Crystal record: VPtPd2Si4 (Pm)

This crystal was modelled from CoPtNi2Si4 (Pm; itself made from NiSi by substitution) by replacing Ni by Pd, then replacing Co by V.

Method
Structure relaxed by PBE in the program VASP. Relaxed separately: the machine-learned potential PET-OMat-S.

Computing times, on virtual CPUs of a shared server
Method | k-points | One run
PBE (VASP) | 7×11×6 | 3.5 min on 1 CPU
PET-OMat-S | n/a | under 1 s on 1 CPU
One run is the wall time to compute the 8-atom cell from scratch, at fixed geometry with those k-points, plus any analysis of its bands, orbitals and charges, which differs between methods.

The density of states is a broadened average over interpolated bands, and can be 20% or more from the value at the Fermi level itself.

Structure
{"space_group": "Pm (No. 6)", "abc_angstrom": [5.696, 3.263, 6.366], "angles": [90, 90.44, 90], "sites": [["Si", "1b", 0.8313, 0.5, 0.565], ["Si", "1a", 0.1624, 0, 0.4446], ["Si", "1b", 0.3151, 0.5, 0.9349], ["Si", "1a", 0.6838, 0, 0.061], ["V", "1a", 0.0095, 0, 0.8063], ["Pd", "1a", 0.5051, 0, 0.6957], ["Pd", "1b", 0.4969, 0.5, 0.3038], ["Pt", "1b", 0.996, 0.5, 0.1888]]}

Stability
At 0 K, PET-OMat-S finds a vibration that is very soft or unstable.

Properties
Property | Method and value
Formation energy (eV/atom) | PBE gives −0.489, PET-OMat-S gives −0.492
Volume per atom (Å³) | PBE gives 14.79, PET-OMat-S gives 14.79
Bulk modulus (GPa) | PET-OMat-S gives 150
Density of states at E_F (states/eV per atom) | PBE gives 0.59

It has no band gap in PBE. Local-orbital BLYP in the program SIESTA disagrees on the formation energy, giving −0.311 eV/atom.